Relaxed structures: Y5ScN6

In Y5ScN6, a fraction x of the Y atoms was replaced by Ga. Every composition used one cell of 12 atoms with 5 of these sites, and the atoms and the lattice relaxed.

Y5ScN6 (C2/m), relaxed in HSE06 (VASP):
{"group": "C2/m", "cell": {"a": 5.904, "b": 10.227, "c": 5.901, "beta": 109.48}, "sites": [["N", "4i", 0.2435, 0.5, 0.2545], ["N", "8j", 0.2445, 0.3374, 0.7458], ["Sc", "2d", 0, 0.5, 0.5], ["Y", "2a", 0, 0, 0], ["Y", "4g", 0, 0.335, 0], ["Y", "4h", 0, 0.1669, 0.5]]}

Y5ScN6 (C2/m), relaxed in PBEsol (VASP):
{"group": "C2/m", "cell": {"a": 5.876, "b": 10.178, "c": 5.873, "beta": 109.47}, "sites": [["N", "4i", 0.2435, 0.5, 0.2546], ["N", "8j", 0.2445, 0.3374, 0.7455], ["Sc", "2d", 0, 0.5, 0.5], ["Y", "2a", 0, 0, 0], ["Y", "4g", 0, 0.3347, 0], ["Y", "4h", 0, 0.1668, 0.5]]}

Y4GaScN6 (C2/m), unstable to distortion according to a learned potential, relaxed in PBEsol (VASP):
{"group": "C2/m", "cell": {"a": 5.833, "b": 9.911, "c": 5.832, "beta": 110.77}, "sites": [["Ga", "2a", 0, 0, 0], ["N", "4i", 0.2373, 0.5, 0.2658], ["N", "8j", 0.2468, 0.1584, 0.2464], ["Sc", "2d", 0, 0.5, 0.5], ["Y", "4g", 0, 0.3344, 0], ["Y", "4h", 0, 0.1649, 0.5]]}

Y4GaScN6 (C2/m), unstable to distortion according to a learned potential, relaxed in r2SCAN (VASP):
{"group": "C2/m", "cell": {"a": 5.875, "b": 9.984, "c": 5.875, "beta": 110.83}, "sites": [["Ga", "2a", 0, 0, 0], ["N", "4i", 0.2382, 0.5, 0.2651], ["N", "8j", 0.2456, 0.1576, 0.2456], ["Sc", "2d", 0, 0.5, 0.5], ["Y", "4g", 0, 0.3346, 0], ["Y", "4h", 0, 0.1644, 0.5]]}

Y2Ga3ScN6 (C2), unstable to distortion according to a learned potential, relaxed in PBEsol (VASP):
{"group": "C2", "cell": {"a": 5.579, "b": 9.499, "c": 5.536, "beta": 110.32}, "sites": [["Ga", "2a", 0, 0.3309, 0], ["Ga", "2b", 0, 0.181, 0.5], ["Ga", "2b", 0, 0.8372, 0.5], ["N", "4c", 0.2287, 0.3306, 0.7463], ["N", "4c", 0.246, 0.9889, 0.7335], ["N", "4c", 0.2481, 0.1768, 0.2681], ["Sc", "2b", 0, 0.4942, 0.5], ["Y", "2a", 0, 0.0003, 0], ["Y", "2a", 0, 0.6637, 0]]}

Y2Ga3ScN6 (C2), unstable to distortion according to a learned potential, relaxed in r2SCAN (VASP):
{"group": "C2", "cell": {"a": 5.581, "b": 9.603, "c": 5.543, "beta": 109.84}, "sites": [["Ga", "2a", 0, 0.3337, 0], ["Ga", "2b", 0, 0.1871, 0.5], ["Ga", "2b", 0, 0.8374, 0.5], ["N", "4c", 0.2313, 0.3299, 0.7441], ["N", "4c", 0.2455, 0.1758, 0.2706], ["N", "4c", 0.2487, 0.4849, 0.2611], ["Sc", "2b", 0, 0.4951, 0.5], ["Y", "2a", 0, 0.0007, 0], ["Y", "2a", 0, 0.6647, 0]]}

YGa4ScN6 (C2/m), unstable to distortion according to a learned potential, relaxed in PBEsol (VASP):
{"group": "C2/m", "cell": {"a": 5.481, "b": 9.143, "c": 5.474, "beta": 111.41}, "sites": [["Ga", "4g", 0, 0.3315, 0], ["Ga", "4h", 0, 0.1697, 0.5], ["N", "4i", 0.2459, 0.5, 0.2604], ["N", "8j", 0.2386, 0.3194, 0.7473], ["Sc", "2d", 0, 0.5, 0.5], ["Y", "2a", 0, 0, 0]]}

YGa4ScN6 (C2/m), unstable to distortion according to a learned potential, relaxed in r2SCAN (VASP):
{"group": "C2/m", "cell": {"a": 5.493, "b": 9.192, "c": 5.487, "beta": 111.41}, "sites": [["Ga", "4g", 0, 0.331, 0], ["Ga", "4h", 0, 0.17, 0.5], ["N", "4i", 0.2464, 0.5, 0.2609], ["N", "8j", 0.2383, 0.3188, 0.7478], ["Sc", "2d", 0, 0.5, 0.5], ["Y", "2a", 0, 0, 0]]}

Ga5ScN6 (C2/m), relaxed in PBEsol (VASP):
{"group": "C2/m", "cell": {"a": 5.22, "b": 9.083, "c": 5.22, "beta": 109.05}, "sites": [["Ga", "2a", 0, 0, 0], ["Ga", "4g", 0, 0.3297, 0], ["Ga", "4h", 0, 0.1669, 0.5], ["N", "4i", 0.2419, 0, 0.76], ["N", "8j", 0.2433, 0.1722, 0.2475], ["Sc", "2d", 0, 0.5, 0.5]]}

Ga5ScN6 (C2/m), relaxed in r2SCAN (VASP):
{"group": "C2/m", "cell": {"a": 5.229, "b": 9.097, "c": 5.228, "beta": 109.1}, "sites": [["Ga", "2a", 0, 0, 0], ["Ga", "4g", 0, 0.3297, 0], ["Ga", "4h", 0, 0.1669, 0.5], ["N", "4i", 0.2417, 0, 0.7601], ["N", "8j", 0.243, 0.1724, 0.2472], ["Sc", "2d", 0, 0.5, 0.5]]}
